Relaxed structures: NaHgI3

In NaHgI3, a fraction x of the Na atoms was replaced by Li. Every composition used one cell of 10 atoms with 2 of these sites, and the atoms and the lattice relaxed.

NaHgI3 (C2/m), relaxed in PBEsol:
{"group": "C2/m", "cell": {"a": 19.679, "b": 4.589, "c": 8.913, "beta": 103.05}, "sites": [["Hg", "4i", 0.1026, 0.5, 0.8096], ["I", "4i", 0.013, 0, 0.7544], ["I", "4i", 0.1732, 0.5, 0.5704], ["I", "4i", 0.1827, 0.5, 0.1033], ["Na", "4i", 0.1546, 0, 0.3178]]}

NaHgI3 (C2/m), relaxed in r2SCAN+SOC:
{"group": "C2/m", "cell": {"a": 19.798, "b": 4.633, "c": 9.046, "beta": 102.52}, "sites": [["Hg", "4i", 0.0998, 0.5, 0.8092], ["I", "4i", 0.0102, 0, 0.7543], ["I", "4i", 0.1712, 0.5, 0.5713], ["I", "4i", 0.1781, 0.5, 0.0999], ["Na", "4i", 0.1573, 0, 0.321]]}

NaLiHg2I6 (Cm), relaxed in PBEsol:
{"group": "Cm", "cell": {"a": 19.098, "b": 4.508, "c": 8.732, "beta": 102.27}, "sites": [["Hg", "2a", 0.101, 0.5, 0.8097], ["Hg", "2a", 0.408, 0, 0.1885], ["I", "2a", 0.0069, 0, 0.7672], ["I", "2a", 0.1654, 0.5, 0.5517], ["I", "2a", 0.1765, 0.5, 0.1151], ["I", "2a", 0.3161, 0, 0.9017], ["I", "2a", 0.3232, 0, 0.4191], ["I", "2a", 0.4998, 0.5, 0.2614], ["Li", "2a", 0.1651, 0, 0.3129], ["Na", "2a", 0.338, 0.5, 0.6728]]}

NaLiHg2I6 (Cm), relaxed in r2SCAN+SOC:
{"group": "Cm", "cell": {"a": 19.405, "b": 4.557, "c": 8.885, "beta": 102.18}, "sites": [["Hg", "2a", 0.0925, 0.5, 0.8108], ["Hg", "2a", 0.4001, 0, 0.1917], ["I", "2a", 0.0015, 0, 0.7402], ["I", "2a", 0.1753, 0.5, 0.5798], ["I", "2a", 0.1808, 0.5, 0.0968], ["I", "2a", 0.3268, 0, 0.8884], ["I", "2a", 0.3337, 0, 0.4424], ["I", "2a", 0.4936, 0.5, 0.2345], ["Li", "2a", 0.3336, 0.5, 0.6884], ["Na", "2a", 0.162, 0, 0.3272]]}

LiHgI3 (C2/m), relaxed in PBEsol:
{"group": "C2/m", "cell": {"a": 18.664, "b": 4.42, "c": 8.548, "beta": 102.59}, "sites": [["Hg", "4i", 0.0932, 0.5, 0.8117], ["I", "4i", 0.0042, 0, 0.2516], ["I", "4i", 0.1703, 0.5, 0.5619], ["I", "4i", 0.181, 0.5, 0.1141], ["Li", "4i", 0.1692, 0, 0.3228]]}
